Relaxed structures: SiS2

In SiS2, one Si atom in 8 was replaced by Mg, Mo or Pd. All runs used one cell of 24 atoms, in which the atoms and the lattice relaxed.

Mg substituting for Si in SiS2 (I-42d), 1 in 8, spin-polarized, relaxed in r2SCAN (VASP):
{"group": "I-4", "cell": {"a": 7.665, "c": 18.393}, "sites": [["Mg", "2b", 0, 0, 0.5], ["S", "8g", 0.0048, 0.2536, 0.8053], ["S", "8g", 0.0143, 0.7357, 0.572], ["S", "8g", 0.0171, 0.7665, 0.0633], ["S", "8g", 0.0218, 0.2652, 0.3127], ["Si", "2a", 0, 0, 0], ["Si", "2c", 0, 0.5, 0.25], ["Si", "2d", 0, 0.5, 0.75], ["Si", "8g", 0.235, 0.2505, 0.8716]]}

Mg substituting for Si in SiS2 (I-42d), 1 in 8, spin-polarized, relaxed in PBEsol (VASP):
{"group": "I-4", "cell": {"a": 7.483, "c": 18.419}, "sites": [["Mg", "2b", 0, 0, 0.5], ["S", "8g", 0.0006, 0.7527, 0.8054], ["S", "8g", 0.0059, 0.7287, 0.5723], ["S", "8g", 0.0107, 0.7599, 0.0633], ["S", "8g", 0.0153, 0.2587, 0.313], ["Si", "2a", 0, 0, 0], ["Si", "2c", 0, 0.5, 0.25], ["Si", "2d", 0, 0.5, 0.75], ["Si", "8g", 0.2352, 0.2513, 0.8723]]}

Mo substituting for Si in SiS2 (I-42d), 1 in 8, relaxed in r2SCAN (VASP):
{"group": "I-4", "cell": {"a": 7.85, "c": 17.877}, "sites": [["Mo", "2b", 0, 0, 0.5], ["S", "8g", 0.0099, 0.2615, 0.8082], ["S", "8g", 0.0158, 0.7689, 0.0629], ["S", "8g", 0.0184, 0.7615, 0.5695], ["S", "8g", 0.0226, 0.2695, 0.3123], ["Si", "2a", 0, 0, 0], ["Si", "2c", 0, 0.5, 0.25], ["Si", "2d", 0, 0.5, 0.75], ["Si", "8g", 0.2404, 0.244, 0.8715]]}

Mo substituting for Si in SiS2 (I-42d), 1 in 8, relaxed in PBEsol (VASP):
{"group": "I-4", "cell": {"a": 7.759, "c": 17.752}, "sites": [["Mo", "2b", 0, 0, 0.5], ["S", "8g", 0.0058, 0.2574, 0.8081], ["S", "8g", 0.0109, 0.7648, 0.063], ["S", "8g", 0.0147, 0.7587, 0.5688], ["S", "8g", 0.0184, 0.2654, 0.3125], ["Si", "2a", 0, 0, 0], ["Si", "2c", 0, 0.5, 0.25], ["Si", "2d", 0, 0.5, 0.75], ["Si", "8g", 0.2403, 0.2434, 0.8716]]}

Pd substituting for Si in SiS2 (I-42d), 1 in 8, spin-polarized, relaxed in r2SCAN (VASP):
{"group": "I-4", "cell": {"a": 8.014, "c": 16.922}, "sites": [["Pd", "2b", 0, 0, 0.5], ["S", "8g", 0.0103, 0.7725, 0.0652], ["S", "8g", 0.012, 0.2669, 0.8111], ["S", "8g", 0.0257, 0.2689, 0.313], ["S", "8g", 0.0344, 0.7426, 0.556], ["Si", "2a", 0, 0, 0], ["Si", "2c", 0, 0.5, 0.25], ["Si", "2d", 0, 0.5, 0.75], ["Si", "8g", 0.2413, 0.2448, 0.8754]]}

Pd substituting for Si in SiS2 (I-42d), 1 in 8, spin-polarized, relaxed in PBEsol (VASP):
{"group": "I-4", "cell": {"a": 7.92, "c": 16.71}, "sites": [["Pd", "2b", 0, 0, 0.5], ["S", "8g", 0.0049, 0.7682, 0.0655], ["S", "8g", 0.0075, 0.263, 0.8115], ["S", "8g", 0.0219, 0.2643, 0.3129], ["S", "8g", 0.0322, 0.738, 0.5534], ["Si", "2a", 0, 0, 0], ["Si", "2c", 0, 0.5, 0.25], ["Si", "2d", 0, 0.5, 0.75], ["Si", "8g", 0.2413, 0.2453, 0.876]]}
